Relaxed structures: NbBi

In NbBi, a fraction x of the Nb atoms was replaced by Ta. Every composition used one cell of 8 atoms with 4 of these sites, and the atoms and the lattice relaxed.

TaNb3Bi4 (C2), relaxed in PBE (GPAW):
{"group": "C2", "cell": {"a": 5.435, "b": 12.559, "c": 5.436, "beta": 90.28}, "sites": [["Bi", "2a", 0, 0.1693, 0], ["Bi", "2b", 0, 0.6692, 0.5], ["Bi", "4c", 0.2484, 0.9194, 0.749], ["Nb", "2b", 0, 0.2489, 0.5], ["Nb", "4c", 0.2481, 0.4978, 0.7513], ["Ta", "2a", 0, 0.7478, 0]]}

TaBi (I41md), relaxed in PBE (GPAW):
{"group": "I4_1md", "cell": {"a": 3.839, "c": 12.587}, "sites": [["Bi", "4a", 0, 0, 0.831], ["Ta", "4a", 0, 0, 0.2516]]}
